CrCS (Pmn21)

The starting structure is that of CrSb2 (Pnnm), with Sb replaced by equal parts of C and S in one ordered arrangement.

How was it computed?
We optimised the atoms and lattice with plane-wave PBEsol in Quantum ESPRESSO, keeping the symmetry. For comparison we relaxed it with the machine-learned potential SevenNet-l3i5.

Computing times, on virtual CPUs of a shared server
Method | k-points | One run
PBEsol (Quantum ESPRESSO) | 14×8×9 | 46 s on 8 CPUs
SevenNet-l3i5 | n/a | under 1 s on 1 CPU
One run is the wall time to compute the 6-atom cell from scratch, at fixed geometry with those k-points, plus any analysis of its bands, orbitals and charges, which differs between methods.

The density of states is a broadened average over interpolated bands, and can be 20% or more from the value at the Fermi level itself. The properties listed below are for a state with no moment on Cr. The formation energy's elemental references include diamond-cubic C and the S8 molecule.

Where are the atoms?
Orthorhombic, Pmn21 (No. 31), with a = 2.889 Å, b = 5.219 Å, c = 4.272 Å
C 2a (0, 0.320, 0.176)
S 2a (0, 0.142, 0.837)
Cr 2a (0, 0.665, 0.987)

What does the calculation predict?
Formation energy (eV/atom): PBEsol gives 0.191, SevenNet-l3i5 gives 0.182
Volume per atom (Å³): PBEsol gives 10.73, SevenNet-l3i5 gives 11.24
Bulk modulus (GPa): SevenNet-l3i5 gives 145
Density of states at E_F (states/eV per atom): PBEsol gives 0.63

It has no band gap in PBEsol, and the states at the Fermi level are mainly Cr d.

What is known of its stability?
At 0 K, SevenNet-l3i5 finds no imaginary vibration in a supercell of 24 atoms. In PBEsol it is unstable against its elements.